Relaxed structures: ErS

Films of ErS were cut with (001) or (110) faces. Each has the bulk's composition, and bare surfaces. The in-plane lattice was held at the bulk's, and all atoms relaxed.

The (001) surface of ErS (Fm-3m), 10.9 Å film, spin-polarized, not the ground state, relaxed in PBEsol:
8
Lattice="3.8647 0 0 0 3.8647 0 0 0 21.1976" pbc="T T F"
S 0 0 6.4
Er 1.932 1.932 6.615
Er 0 0 9.234
S 1.932 1.932 9.248
S 0 0 11.95
Er 1.932 1.932 11.963
Er 0 0 14.582
S 1.932 1.932 14.798

The (110) surface of ErS (Fm-3m), 9.7 Å film, spin-polarized, not the ground state, relaxed in PBEsol:
10
Lattice="3.8647 0 0 0 5.4654 0 0 0 20.7287" pbc="T T F"
S 1.932 0 6.448
Er 1.932 2.733 6.652
Er 0 0 8.396
S 0 2.733 8.434
S 1.932 0 10.364
Er 1.932 2.733 10.364
Er 0 0 12.333
S 0 2.733 12.295
Er 1.932 2.733 14.077
S 1.932 0 14.281
